Relaxed structures: HfNiSn

In HfNiSn, every Sn atom was replaced by Si or Ge. Each began in the structure of HfNiSn, and the atoms and the lattice relaxed within its symmetry.

HfNiSn (F-43m), relaxed in SCAN (GPAW):
{"group": "F-43m", "cell": {"a": 6.034}, "sites": [["Hf", "4a", 0, 0, 0], ["Ni", "4d", 0.25, 0.25, 0.75], ["Sn", "4b", 0, 0, 0.5]]}

HfNiSn (F-43m), relaxed in vdW-DF-cx (SIESTA):
{"group": "F-43m", "cell": {"a": 6.063}, "sites": [["Hf", "4a", 0, 0, 0], ["Ni", "4d", 0.25, 0.25, 0.75], ["Sn", "4b", 0, 0, 0.5]]}

HfNiSi (F-43m), relaxed in SCAN (GPAW):
{"group": "F-43m", "cell": {"a": 5.728}, "sites": [["Hf", "4a", 0, 0, 0], ["Ni", "4d", 0.25, 0.25, 0.75], ["Si", "4b", 0, 0, 0.5]]}

HfNiSi (F-43m), relaxed in vdW-DF-cx (SIESTA):
{"group": "F-43m", "cell": {"a": 5.752}, "sites": [["Hf", "4a", 0, 0, 0], ["Ni", "4d", 0.25, 0.25, 0.75], ["Si", "4b", 0, 0, 0.5]]}

HfNiGe (F-43m), relaxed in SCAN (GPAW):
{"group": "F-43m", "cell": {"a": 5.781}, "sites": [["Ge", "4b", 0, 0, 0.5], ["Hf", "4a", 0, 0, 0], ["Ni", "4d", 0.25, 0.25, 0.75]]}

HfNiGe (F-43m), relaxed in vdW-DF-cx (SIESTA):
{"group": "F-43m", "cell": {"a": 5.821}, "sites": [["Ge", "4b", 0, 0, 0.5], ["Hf", "4a", 0, 0, 0], ["Ni", "4d", 0.25, 0.25, 0.75]]}

HfNiGe (F-43m), held on the lattice of HfNiSn, spin-polarized, relaxed in LDA (GPAW):
{"group": "F-43m", "cell": {"a": 5.976}, "sites": [["Ge", "4b", 0, 0, 0.5], ["Hf", "4a", 0, 0, 0], ["Ni", "4d", 0.25, 0.25, 0.75]]}

HfNiGe (F-43m), held on the lattice of HfNiSn, spin-polarized, relaxed in SCAN (GPAW):
{"group": "F-43m", "cell": {"a": 6.034}, "sites": [["Ge", "4b", 0, 0, 0.5], ["Hf", "4a", 0, 0, 0], ["Ni", "4d", 0.25, 0.25, 0.75]]}

HfNiGe (F-43m), held on the lattice of HfNiSn, spin-polarized, relaxed in vdW-DF-cx (SIESTA):
{"group": "F-43m", "cell": {"a": 6.063}, "sites": [["Ge", "4b", 0, 0, 0.5], ["Hf", "4a", 0, 0, 0], ["Ni", "4d", 0.25, 0.25, 0.75]]}
